Relaxed structures: Fe

The outermost plane of Fe on both faces of a (001) film of Fe was replaced by Ti, Mo or Ta. The film has 9 atoms in its cell. They relaxed, at the in-plane lattice that an earlier step gave it.

A (001) film of Fe, about 13 Å thick, spin-polarized, relaxed in PBEsol (GPAW):
9
Lattice="2.794 0 0 0 2.794 0 0 0 24.5106" pbc="T T F"
Fe 1.397 1.397 6.637
Fe 0 0 8.021
Fe 1.397 1.397 9.457
Fe 0 0 10.854
Fe 1.397 1.397 12.255
Fe 0 0 13.657
Fe 1.397 1.397 15.053
Fe 0 0 16.49
Fe 1.397 1.397 17.873

A (001) film of Fe, about 13 Å thick, with Mo for the outermost Fe, spin-polarized, relaxed in PBEsol (GPAW):
9
Lattice="2.794 0 0 0 2.794 0 0 0 24.1807" pbc="T T F"
Mo 1.397 1.397 6.325
Fe 0 0 7.863
Fe 1.397 1.397 9.282
Fe 0 0 10.693
Fe 1.397 1.397 12.09
Fe 0 0 13.487
Fe 1.397 1.397 14.899
Fe 0 0 16.318
Mo 1.397 1.397 17.856

A (001) film of Fe, about 13 Å thick, with Ta for the outermost Fe, spin-polarized, relaxed in PBEsol (GPAW):
9
Lattice="2.794 0 0 0 2.794 0 0 0 24.1807" pbc="T T F"
Ta 1.397 1.397 6.204
Fe 0 0 7.882
Fe 1.397 1.397 9.272
Fe 0 0 10.703
Fe 1.397 1.397 12.09
Fe 0 0 13.477
Fe 1.397 1.397 14.909
Fe 0 0 16.299
Ta 1.397 1.397 17.977
